Tetragonal HfZr3Pd6Ag2 from first principles

HfZr3Pd6Ag2 was built from Hf2Pd3Ag (P4mm) by replacing 75% of the Hf by Zr in an ordered pattern.

How was it computed?
r2SCAN: meta-GGA DFT, gave the structure
HSEsol: hybrid DFT, relaxed for itself
PBEsol: plane-wave DFT, relaxed for itself
SevenNet-0: machine-learned potential, relaxed for itself

Computing times, on virtual CPUs of a shared AMD EPYC server
Method | k-points | One run
r2SCAN | 6×6×6 | 92 s on 1 CPU
PBEsol | 6×6×6 | 58 s on 1 CPU
HSEsol | 6×6×6 | 2 min on 12 CPUs
SevenNet-0 | n/a | under 1 s on 1 CPU
One run is the wall time to compute the 12-atom cell from scratch, at fixed geometry with those k-points, plus any analysis of its bands, orbitals and charges, which differs between methods.

HSEsol tends to make a metal's bands too wide and its moments too large, so a GGA is often nearer to measurement. HSEsol is HSE06's screened hybrid on PBEsol in place of PBE. The density of states is a broadened average over interpolated bands, and can be 20% or more from the value at the Fermi level itself.

Where are the atoms?
The crystal is tetragonal (I4mm). Its primitive cell in fractional coordinates:
a, b, c = 4.904, 4.904, 9.381 Å; α, β, γ = 105.15°, 105.15°, 90°
Pd 0.1623 0.1623 0.3246
Pd 0.6623 0.6623 0.3246
Pd 0.3246 0.3246 0.6492
Pd 0.8246 0.8246 0.6492
Pd 0.0729 0.5729 0.1457
Pd 0.5738 0.0738 0.1476
Ag 0.4082 0.9082 0.8164
Ag 0.9073 0.4073 0.8146
Zr 0.9997 0.9997 0.9993
Zr 0.4997 0.4997 0.9993
Zr 0.2409 0.7409 0.4819
Hf 0.7406 0.2406 0.4813

What does the calculation predict?
Property | r2SCAN | HSEsol | PBEsol | SevenNet-0
Formation energy (eV/atom) | −0.663 | n/a | −0.657 | −0.604
Volume per atom (Å³) | 17.47 | 16.97 | 17.05 | 17.90
Bulk modulus (GPa) | n/a | n/a | 163 | 142
Density of states within 0.4 eV of E_F (states/eV per atom) | 0.40 | 0.31 | 0.44 | n/a

It has no band gap in r2SCAN. It has none in HSEsol either.

What is known of its stability?
At 0 K, r2SCAN finds no imaginary vibration at the zone centre.